Relaxed structures: NiAu5Cu6

Films of NiAu5Cu6 with (010) faces were cut to different thicknesses. Each has the bulk's composition, and bare surfaces. Indices refer to the conventional cell of the ordered crystal (Cmmm). On the tetragonal axes of the simpler crystal in which Ni and Au aren't told apart, (010) is of the type {110}. The in-plane lattice was held at the bulk's, and all atoms relaxed.

NiAu5Cu6 (Cmmm), relaxed in PBEsol:
{"group": "Cmmm", "cell": {"a": 3.882, "b": 11.656, "c": 7.249}, "sites": [["Au", "2d", 0, 0, 0.5], ["Au", "4i", 0, 0.3391, 0], ["Au", "4j", 0, 0.3326, 0.5], ["Cu", "4l", 0, 0.5, 0.2429], ["Cu", "8n", 0, 0.1623, 0.2423], ["Ni", "2a", 0, 0, 0]]}

The (010) surface of NiAu5Cu6 (Cmmm), 5.8 Å film, relaxed in r2SCAN:
12
Lattice="7.2869 0 0 0 3.9053 0 0 0 16.9018" pbc="T T F"
Au 3.643 0 6.429
Au 0 0 6.607
Cu 1.756 1.953 6.655
Cu 5.531 1.953 6.655
Cu 1.81 0 8.451
Cu 5.477 0 8.451
Ni 0 1.953 8.451
Au 3.643 1.953 8.451
Cu 1.756 1.953 10.247
Cu 5.531 1.953 10.247
Au 0 0 10.294
Au 3.643 0 10.473

The (010) surface of NiAu5Cu6 (Cmmm), 5.8 Å film, relaxed in PBEsol:
12
Lattice="7.2494 0 0 0 3.8818 0 0 0 16.9018" pbc="T T F"
Au 3.625 0 6.457
Au 0 0 6.615
Cu 1.75 1.941 6.657
Cu 5.5 1.941 6.657
Cu 1.798 0 8.451
Cu 5.451 0 8.451
Ni 0 1.941 8.451
Au 3.625 1.941 8.451
Cu 1.75 1.941 10.244
Cu 5.5 1.941 10.244
Au 0 0 10.286
Au 3.625 0 10.445

The (010) surface of NiAu5Cu6 (Cmmm), 11.7 Å film, relaxed in r2SCAN:
24
Lattice="7.2869 0 0 0 3.9053 0 0 0 22.7307" pbc="T T F"
Au 3.643 0 6.411
Au 0 0 6.566
Cu 1.749 1.953 6.626
Cu 5.538 1.953 6.626
Cu 1.785 0 8.412
Cu 5.502 0 8.412
Ni 0 1.953 8.428
Au 3.643 1.953 8.412
Au 0 0 10.31
Cu 1.764 1.953 10.322
Cu 5.523 1.953 10.322
Au 3.643 0 10.395
Au 3.643 1.953 12.336
Cu 1.764 0 12.409
Cu 5.523 0 12.409
Au 0 1.953 12.421
Ni 0 0 14.303
Au 3.643 0 14.319
Cu 1.785 1.953 14.319
Cu 5.502 1.953 14.319
Cu 1.749 0 16.104
Cu 5.538 0 16.104
Au 0 1.953 16.165
Au 3.643 1.953 16.32

The (010) surface of NiAu5Cu6 (Cmmm), 11.7 Å film, relaxed in PBEsol:
24
Lattice="7.2494 0 0 0 3.8818 0 0 0 22.7307" pbc="T T F"
Au 3.625 0 6.464
Au 0 0 6.604
Cu 1.743 1.941 6.658
Cu 5.506 1.941 6.658
Cu 1.777 0 8.438
Cu 5.472 0 8.438
Au 3.625 1.941 8.439
Ni 0 1.941 8.455
Au 0 0 10.322
Cu 1.759 1.941 10.341
Cu 5.491 1.941 10.341
Au 3.625 0 10.4
Au 3.625 1.941 12.33
Cu 1.759 0 12.39
Cu 5.491 0 12.39
Au 0 1.941 12.408
Ni 0 0 14.276
Au 3.625 0 14.291
Cu 1.777 1.941 14.293
Cu 5.472 1.941 14.293
Cu 1.743 0 16.072
Cu 5.506 0 16.072
Au 0 1.941 16.127
Au 3.625 1.941 16.267

The (010) surface of NiAu5Cu6 (Cmmm), 17.5 Å film, relaxed in r2SCAN:
36
Lattice="7.2869 0 0 0 3.9053 0 0 0 28.5596" pbc="T T F"
Au 3.643 0 6.372
Au 0 0 6.526
Cu 1.753 1.953 6.583
Cu 5.534 1.953 6.583
Cu 1.787 0 8.372
Cu 5.5 0 8.372
Ni 0 1.953 8.386
Au 3.643 1.953 8.378
Au 0 0 10.268
Cu 1.765 1.953 10.281
Cu 5.522 1.953 10.281
Au 3.643 0 10.365
Au 3.643 1.953 12.31
Cu 1.759 0 12.372
Cu 5.527 0 12.372
Au 0 1.953 12.38
Ni 0 0 14.28
Au 3.643 0 14.28
Cu 1.762 1.953 14.28
Cu 5.525 1.953 14.28
Cu 1.759 0 16.187
Cu 5.527 0 16.187
Au 0 1.953 16.18
Au 3.643 1.953 16.249
Au 3.643 0 18.195
Au 0 0 18.292
Cu 1.765 1.953 18.279
Cu 5.522 1.953 18.279
Cu 1.787 0 20.188
Cu 5.5 0 20.188
Ni 0 1.953 20.173
Au 3.643 1.953 20.181
Au 0 0 22.033
Cu 1.753 1.953 21.976
Cu 5.534 1.953 21.976
Au 3.643 0 22.188

The (010) surface of NiAu5Cu6 (Cmmm), 17.5 Å film, relaxed in PBEsol:
36
Lattice="7.2494 0 0 0 3.8818 0 0 0 28.5596" pbc="T T F"
Au 3.625 0 6.448
Au 0 0 6.59
Cu 1.747 1.941 6.641
Cu 5.503 1.941 6.641
Cu 1.779 0 8.425
Cu 5.471 0 8.425
Ni 0 1.941 8.439
Au 3.625 1.941 8.43
Au 0 0 10.309
Cu 1.759 1.941 10.325
Cu 5.49 1.941 10.325
Au 3.625 0 10.396
Au 3.625 1.941 12.329
Cu 1.755 0 12.382
Cu 5.495 0 12.382
Au 0 1.941 12.393
Ni 0 0 14.28
Au 3.625 0 14.28
Cu 1.756 1.941 14.28
Cu 5.493 1.941 14.28
Cu 1.755 0 16.178
Cu 5.495 0 16.178
Au 0 1.941 16.166
Au 3.625 1.941 16.231
Au 3.625 0 18.163
Cu 1.759 1.941 18.234
Cu 5.49 1.941 18.234
Au 0 0 18.251
Cu 1.779 0 20.134
Cu 5.471 0 20.134
Ni 0 1.941 20.121
Au 3.625 1.941 20.129
Cu 1.747 1.941 21.918
Cu 5.503 1.941 21.918
Au 0 0 21.97
Au 3.625 0 22.111
